Relaxed structures: Al4PAs3

One point defect at a time was put into Al4PAs3: Al vacancy (site 1 of 4); P-on-As antisite (site 1 of 3). The perfect cell has 32 atoms. Its lattice was held, and the atoms relaxed.

A neutral Al vacancy (site 1 of 4) in Al4PAs3 (R3m), 32-atom cell, spin-polarized, relaxed in r2SCAN (VASP) (doubtful):
{"group": "R3m", "cell": {"a": 7.955, "c": 38.97}, "sites": [["Al", "3a", 0, 0, 0.2503], ["Al", "3a", 0, 0, 0.5013], ["Al", "3a", 0, 0, 0.7475], ["Al", "9b", 0.0002, 0.5001, 0.4992], ["Al", "9b", 0.1675, 0.335, 0.0811], ["Al", "9b", 0.168, 0.3361, 0.3335], ["Al", "9b", 0.1708, 0.3415, 0.5848], ["As", "3a", 0, 0, 0.1871], ["As", "3a", 0, 0, 0.4383], ["As", "3a", 0, 0, 0.9431], ["As", "9b", 0.0004, 0.5002, 0.436], ["As", "9b", 0.1672, 0.3344, 0.2709], ["As", "9b", 0.1682, 0.3365, 0.5214], ["P", "3a", 0, 0, 0.6867], ["P", "9b", 0.1782, 0.3565, 0.021]]}

A neutral Al vacancy (site 1 of 4) in Al4PAs3 (R3m), 32-atom cell, spin-polarized, relaxed in PBEsol (VASP) (doubtful):
{"group": "R3m", "cell": {"a": 7.959, "c": 38.988}, "sites": [["Al", "3a", 0, 0, 0.2504], ["Al", "3a", 0, 0, 0.5013], ["Al", "3a", 0, 0, 0.7471], ["Al", "9b", 0.0003, 0.5001, 0.499], ["Al", "9b", 0.1669, 0.3339, 0.0802], ["Al", "9b", 0.1671, 0.3341, 0.3339], ["Al", "9b", 0.1725, 0.345, 0.5855], ["As", "3a", 0, 0, 0.1871], ["As", "3a", 0, 0, 0.4378], ["As", "3a", 0, 0, 0.9467], ["As", "9b", 0.0004, 0.5002, 0.4358], ["As", "9b", 0.1673, 0.3346, 0.271], ["As", "9b", 0.1687, 0.3375, 0.5217], ["P", "3a", 0, 0, 0.6863], ["P", "9b", 0.1732, 0.3464, 0.02]]}

A neutral Al vacancy (site 1 of 4) in Al4PAs3 (R3m), 32-atom cell, spin-polarized, relaxed in LDA (CP2K) (doubtful):
{"group": "R3m", "cell": {"a": 7.892, "c": 38.664}, "sites": [["Al", "3a", 0, 0, 0.2528], ["Al", "3a", 0, 0, 0.4987], ["Al", "3a", 0, 0, 0.7497], ["Al", "9b", 0.0003, 0.5001, 0.253], ["Al", "9b", 0.0009, 0.5004, 0.9996], ["Al", "9b", 0.0114, 0.5057, 0.7479], ["Al", "9b", 0.1668, 0.3336, 0.8342], ["As", "3a", 0, 0, 0.0535], ["As", "3a", 0, 0, 0.5622], ["As", "3a", 0, 0, 0.8129], ["As", "9b", 0.0012, 0.5006, 0.0624], ["As", "9b", 0.004, 0.502, 0.8117], ["As", "9b", 0.1669, 0.3338, 0.8974], ["P", "3a", 0, 0, 0.3136], ["P", "9b", 0.0125, 0.5063, 0.3133]]}

A neutral P-on-As antisite (site 1 of 3) in Al4PAs3 (R3m), 32-atom cell, relaxed in r2SCAN (VASP):
{"group": "R3m", "cell": {"a": 7.955, "c": 38.97}, "sites": [["Al", "3a", 0, 0, 0.2484], ["Al", "3a", 0, 0, 0.5022], ["Al", "3a", 0, 0, 0.7505], ["Al", "3a", 0, 0, 0.9978], ["Al", "9b", 0.0001, 0.5, 0.5017], ["Al", "9b", 0.0004, 0.5002, 0.9994], ["Al", "9b", 0.0005, 0.5002, 0.7504], ["Al", "9b", 0.1698, 0.3397, 0.5821], ["As", "3a", 0, 0, 0.4388], ["As", "3a", 0, 0, 0.6875], ["As", "9b", 0, 0.5, 0.4387], ["As", "9b", 0.0016, 0.5008, 0.6872], ["As", "9b", 0.1668, 0.3337, 0.2698], ["P", "3a", 0, 0, 0.1874], ["P", "3a", 0, 0, 0.9363], ["P", "9b", 0.1672, 0.3345, 0.5211]]}

A neutral P-on-As antisite (site 1 of 3) in Al4PAs3 (R3m), 32-atom cell, relaxed in PBEsol (VASP):
{"group": "R3m", "cell": {"a": 7.959, "c": 38.988}, "sites": [["Al", "3a", 0, 0, 0.2483], ["Al", "3a", 0, 0, 0.5023], ["Al", "3a", 0, 0, 0.7505], ["Al", "3a", 0, 0, 0.9976], ["Al", "9b", 0, 0.5, 0.5019], ["Al", "9b", 0.0004, 0.5002, 0.9994], ["Al", "9b", 0.0005, 0.5003, 0.7504], ["Al", "9b", 0.17, 0.34, 0.5821], ["As", "3a", 0, 0, 0.4388], ["As", "3a", 0, 0, 0.6875], ["As", "9b", 0, 0.5, 0.4388], ["As", "9b", 0.0018, 0.5009, 0.6872], ["As", "9b", 0.1669, 0.3338, 0.2697], ["P", "3a", 0, 0, 0.1874], ["P", "3a", 0, 0, 0.9362], ["P", "9b", 0.1672, 0.3345, 0.5211]]}

A neutral P-on-As antisite (site 1 of 3) in Al4PAs3 (R3m), 32-atom cell, relaxed in LDA (CP2K):
{"group": "R3m", "cell": {"a": 7.892, "c": 38.664}, "sites": [["Al", "3a", 0, 0, 0.0023], ["Al", "3a", 0, 0, 0.2495], ["Al", "3a", 0, 0, 0.4978], ["Al", "3a", 0, 0, 0.7516], ["Al", "9b", 0.0062, 0.5031, 0.7512], ["Al", "9b", 0.1667, 0.3334, 0.8316], ["Al", "9b", 0.1669, 0.3337, 0.3339], ["Al", "9b", 0.1669, 0.3339, 0.583], ["As", "3a", 0, 0, 0.3125], ["As", "3a", 0, 0, 0.5613], ["As", "9b", 0.0004, 0.5002, 0.0635], ["As", "9b", 0.1667, 0.3334, 0.8947], ["As", "9b", 0.1675, 0.335, 0.6461], ["P", "3a", 0, 0, 0.0638], ["P", "3a", 0, 0, 0.8125], ["P", "9b", 0.0011, 0.5006, 0.8122]]}
